Relaxed structures: Mg3ZnO4

The crystal structure of Mg3ZnO4 was changed from P4/mmm to Cmmm or Pm-3m. The composition was held, and the atoms and the lattice relaxed within each structure's symmetry.

Mg3ZnO4 (P4/mmm), relaxed in LDA (SIESTA):
{"group": "P4/mmm", "cell": {"a": 2.966, "c": 8.373}, "sites": [["Mg", "1b", 0, 0, 0.5], ["Mg", "2h", 0.5, 0.5, 0.2483], ["O", "1c", 0.5, 0.5, 0], ["O", "1d", 0.5, 0.5, 0.5], ["O", "2g", 0, 0, 0.2512], ["Zn", "1a", 0, 0, 0]]}
